Relaxed structures: ScIn2N3

In ScIn2N3, every In atom was replaced by Al or Ga. Each began in the structure of ScIn2N3, and the atoms and the lattice relaxed within its symmetry.

ScIn2N3 (Imm2), relaxed in PBEsol (Quantum ESPRESSO):
{"group": "Imm2", "cell": {"a": 3.499, "b": 10.457, "c": 4.911}, "sites": [["In", "4d", 0, 0.3345, 0.0008], ["N", "2b", 0, 0.5, 0.2642], ["N", "4d", 0, 0.1624, 0.2433], ["Sc", "2a", 0, 0, 0.9977]]}

ScIn2N3 (Imm2), relaxed in vdW-DF-C09 (SIESTA):
{"group": "Imm2", "cell": {"a": 3.524, "b": 10.532, "c": 4.94}, "sites": [["In", "4d", 0, 0.3347, 0.0011], ["N", "2b", 0, 0.5, 0.2672], ["N", "4d", 0, 0.1614, 0.2417], ["Sc", "2a", 0, 0, 0.9971]]}

ScAl2N3 (Imm2), relaxed in vdW-DF-C09 (SIESTA):
{"group": "Imm2", "cell": {"a": 3.204, "b": 9.728, "c": 4.539}, "sites": [["Al", "4d", 0, 0.3303, 0.0011], ["N", "2b", 0, 0.5, 0.216], ["N", "4d", 0, 0.1776, 0.2653], ["Sc", "2a", 0, 0, 0.0012]]}

ScGa2N3 (Imm2), relaxed in vdW-DF-C09 (SIESTA):
{"group": "Imm2", "cell": {"a": 3.279, "b": 9.887, "c": 4.628}, "sites": [["Ga", "4d", 0, 0.3315, 0.9991], ["N", "2b", 0, 0.5, 0.7703], ["N", "4d", 0, 0.1736, 0.7405], ["Sc", "2a", 0, 0, 0.0005]]}

ScGa2N3 (Imm2), held on the lattice of ScIn2N3, relaxed in PBEsol (Quantum ESPRESSO):
{"group": "Imm2", "cell": {"a": 3.499, "b": 10.457, "c": 4.911}, "sites": [["Ga", "4d", 0, 0.331, 0.9969], ["N", "2b", 0, 0.5, 0.7665], ["N", "4d", 0, 0.1726, 0.7423], ["Sc", "2a", 0, 0, 0.0051]]}

ScGa2N3 (Imm2), held on the lattice of ScIn2N3, relaxed in vdW-DF-C09 (SIESTA):
{"group": "Imm2", "cell": {"a": 3.524, "b": 10.532, "c": 4.94}, "sites": [["Ga", "4d", 0, 0.3312, 0.0031], ["N", "2b", 0, 0.5, 0.237], ["N", "4d", 0, 0.1715, 0.2559], ["Sc", "2a", 0, 0, 0.9949]]}
